Ag4Au4Ga2Sb (C2/m)

This crystal was modelled from Au8Ga2Sb (C2/m) by replacing 50% of the Au by Ag in an ordered pattern.

Method
We optimised the atoms and lattice with plane-wave PBEsol in VASP, keeping the symmetry. For comparison we relaxed it with the hybrid HSE06 (our DFT code) and r2SCAN-L (VASP).

Computing times, on virtual CPUs of a shared AMD EPYC server
Method | k-points | One run
PBEsol (VASP) | 9×5×9 | not given
r2SCAN-L (VASP) | 9×5×9 | not given
r2SCAN (our DFT code) | 9×5×9 | 67 s on 2 CPUs
HSE06 (our DFT code) | 9×5×9 | 2.9 min on 16 CPUs
One run is the wall time to compute the 11-atom cell from scratch, at fixed geometry with those k-points, plus any analysis of its bands, orbitals and charges, which differs between methods.

HSE06 tends to make a metal's bands too wide and its moments too large, so a GGA is often nearer to measurement. r2SCAN-L is an orbital-free form of r2SCAN, which takes the density's Laplacian in place of the kinetic energy density. The density of states is a broadened average over interpolated bands, and can be 20% or more from the value at the Fermi level itself. A review of the runs doubts the density of states from PBEsol (VASP), r2SCAN-L (VASP), r2SCAN (our DFT code) and HSE06 (our DFT code), as the k-mesh, or the interpolation on it, may be too coarse.

Structure
The crystal is monoclinic (C2/m). Its primitive cell in POSCAR format:
Ag4Au4Ga2Sb
1.0
0 4.0304 0
-1.6291 0 6.5641
7.273 -2.0152 -0.0719
Ga Sb Au Ag
2 1 4 4
Direct
0.2755 0.335 0.5509
0.7245 0.665 0.4491
0 0 0
0.1123 0.4641 0.2247
0.8877 0.5359 0.7753
0.1818 0.9028 0.3637
0.8182 0.0972 0.6363
0.3603 0.8129 0.7205
0.6397 0.1871 0.2795
0.4596 0.2912 0.9193
0.5404 0.7088 0.0807

Stability
At 0 K, r2SCAN in our DFT code finds no imaginary vibration at the zone centre.

Properties
Formation energy (eV/atom): PBEsol gives −0.067, HSE06 gives −0.059, r2SCAN-L gives −0.018
Volume per atom (Å³): PBEsol gives 17.45, HSE06 gives 18.19, r2SCAN-L gives 18.65
Density of states within 0.4 eV of E_F (states/eV per atom): PBEsol gives 0.30, HSE06 gives 0.24, r2SCAN-L gives 0.31

It has no band gap in PBEsol. It has none in HSE06 either. TM in the program VASP has no result, as its relaxation didn't settle in 14 steps. The machine-learned potential MACE-MPA-0 has no result, as it relaxes the crystal to another structure.